Relaxed structures: Cu2FeAlO4

The Al and Fe atoms of Cu2FeAlO4 were arranged in different patterns on the sites that they share. All patterns used one cell of 24 atoms with 6 of these sites, and the atoms and the lattice relaxed.

Cu2FeAlO4 (P-3m1), spin-polarized, relaxed in r2SCAN (VASP) (doubtful: the run may have ended in a false, metastable or unconverged electronic or spin state):
{"group": "P-3m1", "cell": {"a": 2.862, "c": 11.316}, "sites": [["Al", "1b", 0, 0, 0.5], ["Cu", "2d", "1/3", "2/3", 0.2501], ["Fe", "1a", 0, 0, 0], ["O", "2d", "1/3", "2/3", 0.0876], ["O", "2d", "1/3", "2/3", 0.4153]]}

Cu2FeAlO4 (P-31m), spin-polarized, relaxed in PBEsol (VASP) (doubtful):
{"group": "P-31m", "cell": {"a": 4.903, "c": 11.336}, "sites": [["Al", "1a", 0, 0, 0], ["Al", "2d", "1/3", "2/3", 0.5], ["Cu", "6k", 0, 0.3336, 0.2503], ["Fe", "1b", 0, 0, 0.5], ["Fe", "2c", "1/3", "2/3", 0], ["O", "6k", 0, 0.3272, 0.0879], ["O", "6k", 0, 0.3377, 0.4135]]}
